Relaxed structures: CoPt

In CoPt, one Co atom in 16 was replaced by Be, Na or Sc. All runs used one cell of 32 atoms, in which the atoms and the lattice relaxed.

Be substituting for Co in CoPt (P4/mmm), 1 in 16, spin-polarized, relaxed in PBEsol:
{"group": "I4/mmm", "cell": {"a": 7.526, "c": 14.568}, "sites": [["Be", "2a", 0, 0, 0], ["Co", "2b", 0, 0, 0.5], ["Co", "4c", 0, 0.5, 0], ["Co", "4d", 0, 0.5, 0.25], ["Co", "4e", 0, 0, 0.2482], ["Co", "8f", 0.25, 0.25, 0.25], ["Co", "8h", 0.2444, 0.2444, 0.5], ["Pt", "16n", 0, 0.2488, 0.1223], ["Pt", "16n", 0, 0.2504, 0.3738]]}

Na substituting for Co in CoPt (P4/mmm), 1 in 16, spin-polarized, relaxed in PBEsol:
{"group": "I4/mmm", "cell": {"a": 7.542, "c": 14.769}, "sites": [["Co", "2b", 0, 0, 0.5], ["Co", "4c", 0, 0.5, 0], ["Co", "4d", 0, 0.5, 0.25], ["Co", "4e", 0, 0, 0.2483], ["Co", "8f", 0.25, 0.25, 0.25], ["Co", "8h", 0.241, 0.241, 0.5], ["Na", "2a", 0, 0, 0], ["Pt", "16n", 0, 0.2495, 0.3744], ["Pt", "16n", 0, 0.2537, 0.1281]]}

Sc substituting for Co in CoPt (P4/mmm), 1 in 16, spin-polarized, relaxed in PBEsol:
{"group": "I4/mmm", "cell": {"a": 7.552, "c": 14.781}, "sites": [["Co", "2b", 0, 0, 0.5], ["Co", "4c", 0, 0.5, 0], ["Co", "4d", 0, 0.5, 0.25], ["Co", "4e", 0, 0, 0.2489], ["Co", "8f", 0.25, 0.25, 0.25], ["Co", "8h", 0.2407, 0.2407, 0.5], ["Pt", "16n", 0, 0.2496, 0.374], ["Pt", "16n", 0, 0.2537, 0.127], ["Sc", "2a", 0, 0, 0]]}
